Relaxed structures: As2Se3

In As2Se3, every As atom was replaced by P or Bi. Each began in the structure of As2Se3, and the atoms and the lattice relaxed within its symmetry.

As2Se3 (P-3m1), relaxed in rev-vdW-DF2 (Quantum ESPRESSO):
{"group": "P-3m1", "cell": {"a": 3.796, "c": 9.518}, "sites": [["As", "2d", "1/3", "2/3", 0.1856], ["Se", "1a", 0, 0, 0], ["Se", "2d", "1/3", "2/3", 0.659]]}

As2Se3 (P-3m1), relaxed in r2SCAN+D4 (VASP):
{"group": "P-3m1", "cell": {"a": 3.761, "c": 9.551}, "sites": [["As", "2d", "1/3", "2/3", 0.1834], ["Se", "1a", 0, 0, 0], ["Se", "2d", "1/3", "2/3", 0.664]]}

As2Se3 (P-3m1), relaxed in optB88-vdW (SIESTA):
{"group": "P-3m1", "cell": {"a": 3.868, "c": 9.638}, "sites": [["As", "2d", "1/3", "2/3", 0.1867], ["Se", "1a", 0, 0, 0], ["Se", "2d", "1/3", "2/3", 0.6584]]}

P2Se3 (P-3m1), unstable to distortion according to a learned potential, relaxed in rev-vdW-DF2 (Quantum ESPRESSO):
{"group": "P-3m1", "cell": {"a": 3.642, "c": 9.306}, "sites": [["P", "2d", "1/3", "2/3", 0.18], ["Se", "1a", 0, 0, 0], ["Se", "2d", "1/3", "2/3", 0.6663]]}

P2Se3 (P-3m1), unstable to distortion according to a learned potential, relaxed in r2SCAN+D4 (VASP):
{"group": "P-3m1", "cell": {"a": 3.614, "c": 9.339}, "sites": [["P", "2d", "1/3", "2/3", 0.1777], ["Se", "1a", 0, 0, 0], ["Se", "2d", "1/3", "2/3", 0.6714]]}

P2Se3 (P-3m1), unstable to distortion according to a learned potential, relaxed in optB88-vdW (SIESTA):
{"group": "P-3m1", "cell": {"a": 3.714, "c": 9.459}, "sites": [["P", "2d", "1/3", "2/3", 0.1806], ["Se", "1a", 0, 0, 0], ["Se", "2d", "1/3", "2/3", 0.6662]]}

Bi2Se3 (P-3m1), relaxed in LDA (GPAW):
{"group": "P-3m1", "cell": {"a": 4.085, "c": 9.679}, "sites": [["Bi", "2d", "1/3", "2/3", 0.1963], ["Se", "1a", 0, 0, 0], ["Se", "2d", "1/3", "2/3", 0.6421]]}

Bi2Se3 (P-3m1), relaxed in r2SCAN+D4 (VASP):
{"group": "P-3m1", "cell": {"a": 4.139, "c": 10.018}, "sites": [["Bi", "2d", "1/3", "2/3", 0.193], ["Se", "1a", 0, 0, 0], ["Se", "2d", "1/3", "2/3", 0.6518]]}

Bi2Se3 (P-3m1), relaxed in optB88-vdW (SIESTA):
{"group": "P-3m1", "cell": {"a": 4.214, "c": 10.037}, "sites": [["Bi", "2d", "1/3", "2/3", 0.1951], ["Se", "1a", 0, 0, 0], ["Se", "2d", "1/3", "2/3", 0.6465]]}

P2Se3 (P-3m1), held on the lattice of As2Se3, relaxed in rev-vdW-DF2 (Quantum ESPRESSO):
{"group": "P-3m1", "cell": {"a": 3.796, "c": 9.519}, "sites": [["P", "2d", "1/3", "2/3", 0.1734], ["Se", "1a", 0, 0, 0], ["Se", "2d", "1/3", "2/3", 0.6801]]}

P2Se3 (P-3m1), held on the lattice of As2Se3, relaxed in LDA (GPAW):
{"group": "P-3m1", "cell": {"a": 3.722, "c": 9.237}, "sites": [["P", "2d", "1/3", "2/3", 0.1737], ["Se", "1a", 0, 0, 0], ["Se", "2d", "1/3", "2/3", 0.6774]]}

P2Se3 (P-3m1), held on the lattice of As2Se3, relaxed in r2SCAN+D4 (VASP):
{"group": "P-3m1", "cell": {"a": 3.761, "c": 9.551}, "sites": [["P", "2d", "1/3", "2/3", 0.1713], ["Se", "1a", 0, 0, 0], ["Se", "2d", "1/3", "2/3", 0.6845]]}

P2Se3 (P-3m1), held on the lattice of As2Se3, relaxed in optB88-vdW (SIESTA):
{"group": "P-3m1", "cell": {"a": 3.869, "c": 9.637}, "sites": [["P", "2d", "1/3", "2/3", 0.175], ["Se", "1a", 0, 0, 0], ["Se", "2d", "1/3", "2/3", 0.6785]]}
